Relaxed structures from a DFT study of Sn on Al's site in AlAs (F-43m)

They can include metastable forms, forms that only their symmetry keeps from distorting, and reference structures, such as a clean host or a free molecule. Many lattices were held, and may come from another functional.

A supercell with the defect (31 Al, 32 As and 1 Sn atoms, charge +1), relaxed in r2SCAN:
64
Lattice="0 11.3537 0 -11.3537 0 0 0 0 11.3537" pbc="T T T"
Al -5.676 0 0
Sn 0.001 0 0
Al -2.873 2.874 0.025
Al -5.676 5.677 0
Al 0 5.677 0
Al -8.48 8.481 0.025
As -4.265 1.42 1.421
As -7.089 4.265 1.426
As -1.42 4.264 1.421
As -9.934 7.088 1.421
As -4.266 7.088 1.426
As -7.089 9.933 1.421
As -9.853 1.501 1.502
As -1.502 9.852 1.502
Al -5.675 2.844 2.843
Al -8.51 5.678 2.843
Al -2.843 5.676 2.843
Al -5.677 8.511 2.843
Al -2.873 0.026 2.873
Al -0.025 2.874 2.873
Al -11.328 8.481 2.873
Al -8.48 11.329 2.873
As -7.089 1.425 4.266
As -1.421 1.42 4.265
As -9.928 4.265 4.266
As -4.259 4.259 4.259
As -7.095 7.094 4.259
As -1.426 7.088 4.266
As -9.934 9.933 4.266
As -4.266 9.928 4.266
Al -5.676 0 5.676
Al 0 0 5.677
Al -8.51 2.844 5.678
Al -2.843 2.844 5.675
Al -5.676 5.677 5.676
Al 0 5.677 5.676
Al -8.51 8.511 5.675
Al -2.843 8.511 5.677
As -9.934 1.42 7.089
As -4.266 1.425 7.089
As -7.095 4.259 7.095
As -1.426 4.265 7.089
As -9.928 7.088 7.089
As -4.259 7.094 7.095
As -7.088 9.928 7.088
As -1.42 9.933 7.089
Al -8.48 0.026 8.48
Al -5.677 2.844 8.51
Al -11.328 2.874 8.48
Al -8.51 5.676 8.51
Al -2.843 5.678 8.51
Al -5.675 8.511 8.51
Al -0.025 8.481 8.48
Al -2.873 11.329 8.48
As -7.089 1.42 9.934
As -1.502 1.501 9.853
As -9.934 4.264 9.934
As -4.266 4.265 9.928
As -7.089 7.088 9.928
As -1.42 7.088 9.934
As -9.853 9.852 9.853
As -4.265 9.933 9.934
Al -8.48 2.874 11.328
Al -2.873 8.481 11.328

A supercell with the defect (107 Al, 108 As and 1 Sn atoms, charge +1), relaxed in r2SCAN:
216
Lattice="0 17.0306 0 -17.0306 0 0 0 0 17.0306" pbc="T T T"
Al -11.34 0 0
Al -5.69 0 0
Al -8.515 2.842 0
Al -2.878 2.878 0.026
Al -5.686 5.686 0.002
Al 0 5.69 0
Al -14.189 8.516 0
Al -8.515 8.515 0
Al -2.842 8.515 0
Al -11.344 11.345 0.002
Al 0 11.341 0
Al -14.153 14.153 0.026
Al -8.515 14.189 0
Sn -0.002 17.029 0.002
As -9.931 1.42 1.42
As -4.269 1.42 1.421
As -12.76 4.271 1.426
As -7.098 4.26 1.42
As -1.421 4.269 1.421
As -15.61 7.099 1.42
As -9.932 7.099 1.422
As -4.26 7.098 1.42
As -12.771 9.932 1.42
As -7.1 9.931 1.422
As -1.42 9.931 1.421
As -15.61 12.762 1.421
As -9.933 12.77 1.42
As -4.272 12.759 1.427
As -12.762 15.61 1.421
As -7.099 15.61 1.421
As -15.527 1.503 1.501
As -1.506 15.525 1.506
Al -8.515 0 2.842
Al -11.344 2.841 2.84
Al -5.686 2.846 2.846
Al -14.19 5.687 2.84
Al -8.515 5.679 2.841
Al -2.846 5.686 2.846
Al -11.351 8.516 2.841
Al -5.68 8.515 2.841
Al 0 8.515 2.842
Al -14.185 11.344 2.846
Al -2.841 11.343 2.841
Al -8.516 11.351 2.841
Al -11.344 14.185 2.846
Al -5.687 14.19 2.841
Al -2.879 0.026 2.879
Al -0.026 2.878 2.878
Al -17.004 14.151 2.879
Al -14.152 17.005 2.878
As -12.76 1.426 4.271
As -7.098 1.419 4.26
As -1.421 1.42 4.269
As -15.604 4.27 4.271
As -9.933 4.26 4.26
As -4.26 4.259 4.26
As -12.771 7.098 4.26
As -7.097 7.096 4.259
As -1.42 7.098 4.26
As -15.611 9.932 4.26
As -9.934 9.934 4.259
As -4.261 9.932 4.261
As -12.771 12.771 4.26
As -7.099 12.77 4.261
As -1.428 12.759 4.272
As -15.61 15.61 4.269
As -9.933 15.611 4.26
As -4.272 15.603 4.272
Al -5.687 0.003 5.687
Al 0 0 5.69
Al -14.19 2.841 5.686
Al -8.515 2.841 5.679
Al -2.846 2.846 5.686
Al -11.352 5.679 5.678
Al -5.68 5.68 5.68
Al -0.002 5.686 5.686
Al -14.19 8.515 5.679
Al -8.515 8.515 5.678
Al -2.841 8.515 5.68
Al -17.028 11.344 5.687
Al -11.351 11.351 5.68
Al -5.679 11.352 5.679
Al -14.185 14.185 5.686
Al -8.516 14.19 5.68
Al -2.841 14.19 5.687
Al -11.344 17.028 5.686
As -15.61 1.42 7.099
As -9.932 1.421 7.099
As -4.26 1.419 7.098
As -12.771 4.26 7.098
As -7.097 4.259 7.097
As -1.42 4.26 7.098
As -15.61 7.099 7.099
As -9.934 7.096 7.097
As -4.259 7.096 7.097
As -12.772 9.934 7.097
As -7.097 9.934 7.097
As -1.422 9.931 7.1
As -15.611 12.77 7.098
As -9.934 12.771 7.097
As -4.261 12.77 7.099
As -12.771 15.611 7.098
As -7.1 15.609 7.1
As -1.42 15.61 7.099
Al -14.189 0 8.515
Al -8.515 0 8.515
Al -2.842 0 8.515
Al -11.351 2.841 8.515
Al -5.679 2.841 8.515
Al 0 2.842 8.515
Al -14.189 5.68 8.515
Al -8.515 5.679 8.515
Al -2.841 5.679 8.515
Al -11.352 8.516 8.515
Al -5.678 8.515 8.515
Al 0 8.515 8.515
Al -14.19 11.351 8.515
Al -8.515 11.352 8.515
Al -2.841 11.351 8.516
Al -11.351 14.19 8.515
Al -5.68 14.19 8.516
Al 0 14.189 8.515
As -12.77 1.42 9.932
As -7.099 1.421 9.932
As -1.42 1.42 9.931
As -15.611 4.26 9.932
As -9.934 4.259 9.934
As -4.26 4.26 9.933
As -12.772 7.097 9.934
As -7.097 7.096 9.934
As -1.422 7.099 9.932
As -15.61 9.932 9.932
As -9.934 9.934 9.934
As -4.259 9.934 9.934
As -12.771 12.771 9.933
As -7.097 12.771 9.934
As -1.42 12.771 9.933
As -15.61 15.61 9.931
As -9.932 15.609 9.932
As -4.26 15.611 9.933
Al -11.344 0.003 11.344
Al 0 0 11.34
Al -14.184 2.847 11.343
Al -2.84 2.841 11.344
Al -17.028 5.686 11.344
Al -0.002 11.345 11.344
Al -14.19 14.19 11.344
Al -2.846 14.185 11.344
Al -5.686 17.028 11.344
Al -8.515 2.841 11.351
Al -11.35 5.68 11.35
Al -5.678 5.679 11.352
Al -14.189 8.516 11.351
Al -8.515 8.516 11.352
Al -2.841 8.516 11.351
Al -11.352 11.352 11.352
Al -5.68 11.351 11.351
Al -8.515 14.19 11.351
As -15.609 1.421 12.76
As -9.932 1.42 12.77
As -4.271 1.426 12.76
As -12.771 4.26 12.771
As -7.098 4.26 12.771
As -1.426 4.271 12.76
As -15.611 7.099 12.77
As -9.934 7.097 12.772
As -4.26 7.098 12.771
As -12.771 9.933 12.771
As -7.097 9.934 12.772
As -1.42 9.932 12.771
As -15.604 12.76 12.76
As -9.933 12.771 12.771
As -4.26 12.771 12.771
As -12.76 15.604 12.76
As -7.098 15.611 12.771
As -1.421 15.61 12.762
Al -14.152 0.028 14.152
Al -8.515 0 14.189
Al -11.343 2.847 14.184
Al -5.686 2.841 14.19
Al -17.003 2.879 14.152
Al -14.184 5.687 14.184
Al -8.515 5.68 14.189
Al -2.84 5.687 14.19
Al -11.351 8.516 14.189
Al -5.679 8.515 14.19
Al 0 8.516 14.189
Al -14.19 11.344 14.19
Al -2.846 11.344 14.185
Al -8.515 11.351 14.19
Al -11.344 14.19 14.19
Al -5.686 14.185 14.185
Al -0.026 14.153 14.153
Al -2.878 17.005 14.153
As -1.501 1.504 15.527
As -15.527 15.529 15.527
As -12.76 1.421 15.609
As -7.099 1.42 15.611
As -15.609 4.27 15.609
As -9.932 4.26 15.611
As -4.271 4.27 15.604
As -12.77 7.099 15.611
As -7.099 7.099 15.61
As -1.42 7.099 15.61
As -15.61 9.932 15.611
As -9.932 9.932 15.61
As -4.26 9.932 15.611
As -12.76 12.76 15.604
As -7.098 12.77 15.611
As -1.421 12.762 15.61
As -9.931 15.61 15.61
As -4.269 15.61 15.61
Al -14.152 2.879 17.003
Al -11.344 5.686 17.028
Al -5.687 11.344 17.028
Al -2.879 14.151 17.004

A supercell with the defect (31 Al, 32 As and 1 Sn atoms, charge +1), relaxed in HSE06 with r2SCAN's correction to the forces for the k-mesh:
64
Lattice="0 11.3524 0 -11.3524 0 0 0 0 11.3524" pbc="T T T"
Al -5.676 0 -0.001
Al -2.872 2.873 0.025
Al -5.676 5.677 0
Al 0 5.677 -0.001
Al -8.479 8.48 0.025
As -4.265 1.419 1.42
As -7.088 4.265 1.426
As -1.42 4.264 1.42
As -9.933 7.087 1.42
As -4.265 7.087 1.426
As -7.088 9.932 1.42
As -9.855 1.497 1.499
As -1.497 9.856 1.497
Al -5.675 2.843 2.843
Al -8.509 5.678 2.842
Al -2.842 5.676 2.842
Al -5.676 8.51 2.842
Al -2.872 0.026 2.872
Al -0.025 2.873 2.872
Al -11.327 8.481 2.872
Al -8.479 11.327 2.872
As -7.088 1.425 4.266
As -1.42 1.419 4.265
As -9.927 4.264 4.266
As -4.259 4.258 4.259
As -7.094 7.094 4.259
As -1.426 7.088 4.265
As -9.933 9.932 4.265
As -4.265 9.927 4.265
Al -5.676 0 5.676
Al 0 0.001 5.676
Al -8.509 2.843 5.677
Al -2.843 2.844 5.675
Al -5.676 5.677 5.676
Al 0 5.677 5.676
Al -8.509 8.51 5.675
Al -2.842 8.51 5.676
As -9.933 1.419 7.089
As -4.266 1.425 7.088
As -7.095 4.258 7.094
As -1.426 4.265 7.088
As -9.927 7.087 7.088
As -4.259 7.094 7.094
As -7.088 9.926 7.088
As -1.42 9.932 7.088
Al -8.479 0.025 8.48
Al -5.677 2.843 8.509
Al -11.327 2.873 8.48
Al -8.509 5.675 8.509
Al -2.843 5.678 8.509
Al -5.675 8.51 8.509
Al -0.025 8.48 8.479
Al -2.872 11.327 8.479
As -7.089 1.419 9.933
As -1.499 1.497 9.855
As -9.933 4.263 9.933
As -4.266 4.264 9.927
As -7.088 7.087 9.927
As -1.42 7.087 9.933
As -9.855 9.854 9.855
As -4.265 9.932 9.933
Al -8.48 2.873 11.327
Al -2.871 8.481 11.327
Sn -11.351 0.002 11.351

A supercell with the defect (31 Al, 32 As and 1 Sn atoms, charge +1), relaxed in PBEsol with r2SCAN's correction to the forces for the k-mesh:
64
Lattice="0 11.3638 0 -11.3638 0 0 0 0 11.3638" pbc="T T T"
Al -5.682 0 -0.001
Sn -0.001 -0.001 0.001
Al -2.875 2.875 0.026
Al -5.682 5.682 -0.001
Al 0 5.682 0
Al -8.488 8.489 0.026
As -4.27 1.421 1.422
As -7.095 4.268 1.428
As -1.422 4.268 1.422
As -9.943 7.094 1.422
As -4.27 7.094 1.428
As -7.095 9.942 1.422
As -9.861 1.503 1.503
As -1.505 9.859 1.505
Al -5.68 2.846 2.845
Al -8.518 5.683 2.845
Al -2.845 5.681 2.845
Al -5.683 8.519 2.845
Al -2.876 0.027 2.876
Al -0.026 2.875 2.875
Al -11.337 8.488 2.875
Al -8.488 11.338 2.875
As -7.095 1.427 4.269
As -1.422 1.421 4.27
As -9.937 4.269 4.269
As -4.263 4.262 4.263
As -7.102 7.101 4.263
As -1.428 7.094 4.27
As -9.943 9.942 4.271
As -4.27 9.936 4.27
Al -5.682 0.001 5.682
Al 0 0 5.682
Al -8.517 2.847 5.682
Al -2.845 2.846 5.68
Al -5.681 5.683 5.681
Al 0.001 5.682 5.682
Al -8.517 8.519 5.68
Al -2.845 8.519 5.683
As -9.943 1.421 7.094
As -4.269 1.427 7.095
As -7.101 4.263 7.101
As -1.428 4.268 7.095
As -9.937 7.095 7.095
As -4.263 7.101 7.101
As -7.095 9.936 7.095
As -1.422 9.942 7.095
Al -8.488 0.028 8.488
Al -5.682 2.847 8.517
Al -11.336 2.876 8.488
Al -8.517 5.682 8.517
Al -2.845 5.684 8.517
Al -5.68 8.519 8.517
Al -0.026 8.489 8.488
Al -2.875 11.338 8.488
As -7.094 1.421 9.943
As -1.503 1.503 9.861
As -9.943 4.269 9.943
As -4.269 4.269 9.937
As -7.095 7.095 9.937
As -1.422 7.094 9.943
As -9.861 9.862 9.861
As -4.27 9.942 9.943
Al -8.488 2.876 11.336
Al -2.875 8.488 11.337
